Relaxed structures: In6P5As

In In6P5As, one As atom in 4 was replaced by Se or Sn. All runs used one cell of 48 atoms, in which the atoms and the lattice relaxed.

Se substituting for As in In6P5As (Pm), 1 in 4, relaxed in r2SCAN:
48
Lattice="7.2936 -8.4113 0.0042 7.2936 8.4113 0.0042 -7.2877 0 10.3299" pbc="T T T"
In 7.291 -4.219 0.003
In 7.291 0.013 0.003
As 3.664 -6.305 2.564
P 7.287 -4.194 2.579
As 3.648 -2.103 2.571
Se 10.949 -2.103 2.576
P -0.004 0.013 2.574
P 7.287 -0.012 2.579
As 3.664 2.099 2.564
P 7.289 4.193 2.578
In 6.125 -6.301 3.481
In 2.389 -4.204 3.497
In 6.109 -2.103 3.481
In 2.389 -0.001 3.497
In 9.638 0.08 3.533
In 6.125 2.095 3.481
In 2.344 4.125 3.529
In 6.222 6.308 3.504
P -1.21 -2.103 6.038
P 6.086 -2.103 6.038
P -1.199 2.111 6.032
P 6.095 2.095 6.036
P 2.422 -4.207 6.061
P 2.422 0.002 6.061
P 9.726 -0.01 6.076
P 2.432 4.216 6.071
In 1.213 -6.309 6.911
In 4.866 -4.204 6.873
In 1.214 -2.103 6.909
In -2.413 0.012 6.874
In 4.866 -0.002 6.873
In 1.213 2.103 6.911
In 4.88 4.194 6.878
In 1.199 6.308 6.915
P -2.411 -4.206 9.439
P -2.411 0 9.439
P 4.886 0.011 9.449
P -2.408 4.195 9.445
P 1.209 -6.315 9.473
P 1.195 -2.103 9.481
P 1.209 2.11 9.473
P 1.218 6.308 9.474
In 3.65 -2.103 10.164
In -3.635 -2.103 10.265
In -7.281 -0.008 10.329
In -3.649 2.095 10.257
In 3.645 2.111 10.261
In 0.013 4.214 10.333

Se substituting for As in In6P5As (Pm), 1 in 4, relaxed in PBEsol:
48
Lattice="7.2586 -8.3754 0.0054 7.2586 8.3754 0.0054 -7.251 0 10.2741" pbc="T T T"
As 3.648 -6.275 2.549
As 3.648 2.087 2.549
P 7.252 -4.175 2.566
As 3.63 -2.094 2.558
Se 10.896 -2.094 2.564
P -0.005 0.015 2.56
P 7.252 -0.013 2.566
P 7.253 4.173 2.565
In 6.1 -6.271 3.466
In 2.374 -4.186 3.481
In 6.081 -2.094 3.465
In 2.374 -0.002 3.481
In 9.594 0.078 3.515
In 6.1 2.083 3.466
In 2.335 4.109 3.51
In 6.191 6.282 3.485
P 2.41 -4.189 6.032
P -1.204 -2.094 6.009
P 6.057 -2.094 6.008
P 2.41 0.002 6.032
P 9.681 -0.011 6.048
P -1.192 2.104 6.002
P 6.066 2.084 6.008
P 2.422 4.198 6.042
In 4.843 -4.185 6.837
In -2.399 0.013 6.835
In 4.843 -0.003 6.837
In 4.859 4.175 6.841
In 1.208 -6.283 6.874
In 1.209 -2.094 6.873
In 1.208 2.096 6.874
In 1.193 6.282 6.878
P 1.203 -6.289 9.423
P -2.397 -4.187 9.388
P 1.188 -2.094 9.433
P -2.397 -0.001 9.388
P 4.865 0.012 9.4
P 1.203 2.101 9.423
P -2.394 4.176 9.395
P 1.213 6.282 9.426
In 3.634 -2.094 10.112
In -3.616 -2.094 10.207
In -3.629 2.085 10.197
In 3.629 2.103 10.203
In 0.006 -4.202 10.277
In -7.244 -0.008 10.272
In 0.006 0.014 10.277
In 0.015 4.196 10.278

Sn substituting for As in In6P5As (Pm), 1 in 4, relaxed in r2SCAN:
48
Lattice="7.3081 -8.3966 -0.0246 7.3081 8.3966 -0.0246 -7.3429 0 10.3635" pbc="T T T"
In 7.311 -4.188 -0.005
In 7.311 -0.01 -0.005
Sn 10.956 -2.099 2.52
As 10.947 2.07 2.535
P 7.349 4.188 2.547
P 7.239 -4.225 2.569
As 3.65 -2.099 2.556
P 0.041 0.01 2.572
P 7.239 0.027 2.569
As 3.639 2.128 2.559
In 6.101 -6.341 3.44
In 6.117 -2.099 3.446
In 6.101 2.143 3.44
In 2.416 -4.211 3.482
In 2.416 0.012 3.482
In 9.597 0.038 3.534
In 6.228 6.297 3.459
In 2.289 4.16 3.558
P 2.413 -4.197 6.047
P -1.224 -2.099 6.048
P 6.077 -2.099 6.003
P 2.413 -0.002 6.047
P -1.225 2.072 6.02
P 6.083 2.127 5.995
P 9.687 0.028 6.086
P 2.379 4.17 6.111
In 4.873 -4.22 6.819
In 4.873 0.022 6.819
In 1.174 -6.268 6.939
In 1.193 -2.099 6.905
In -2.463 -0.004 6.887
In 1.174 2.069 6.939
In 4.846 4.203 6.863
In 1.179 6.297 6.919
P 4.876 0.023 9.372
P -2.432 4.175 9.397
P 1.174 -6.281 9.496
P -2.454 -4.2 9.46
P 1.175 -2.099 9.462
P -2.454 0.001 9.46
P 1.174 2.082 9.496
P 1.176 6.297 9.481
In 3.664 -2.099 10.152
In -3.685 -2.099 10.281
In -3.683 2.111 10.282
In 3.625 2.088 10.257
In -0.029 4.195 10.336
In -7.337 0.003 10.36

Sn substituting for As in In6P5As (Pm), 1 in 4, relaxed in PBEsol:
48
Lattice="7.2701 -8.3564 -0.0229 7.2701 8.3564 -0.0229 -7.3026 0 10.3138" pbc="T T T"
In 7.273 -4.167 -0.002
In 7.273 -0.011 -0.002
As 3.631 -2.089 2.543
Sn 10.9 -2.089 2.507
As 3.619 2.122 2.547
As 10.889 2.056 2.524
P 7.311 4.17 2.536
P 7.201 -4.205 2.558
P 0.041 0.008 2.559
P 7.201 0.027 2.558
In 6.071 -6.312 3.424
In 6.088 -2.089 3.433
In 6.071 2.134 3.424
In 6.197 6.267 3.446
In 2.404 -4.192 3.468
In 2.404 0.014 3.468
In 9.546 0.035 3.522
In 2.276 4.143 3.545
P 2.401 -4.177 6.021
P -1.218 -2.089 6.018
P 6.047 -2.089 5.977
P 2.401 -0.002 6.021
P -1.216 2.061 5.99
P 6.054 2.117 5.967
P 9.639 0.028 6.062
P 2.368 4.15 6.085
In 4.849 -4.201 6.787
In 4.849 0.022 6.787
In 4.823 4.183 6.831
In 1.169 -6.237 6.91
In 1.187 -2.089 6.875
In -2.447 -0.004 6.854
In 1.169 2.059 6.91
In 1.175 6.267 6.887
P 4.853 0.023 9.328
P -2.438 -4.18 9.414
P 1.171 -2.089 9.42
P -2.438 0.002 9.414
P -2.417 4.156 9.351
P 1.171 6.267 9.437
P 1.169 -6.251 9.454
P 1.169 2.073 9.454
In 3.647 -2.089 10.101
In -3.663 -2.089 10.229
In -3.662 2.1 10.231
In 3.609 2.078 10.208
In -7.298 0.002 10.311
In -0.027 4.176 10.288
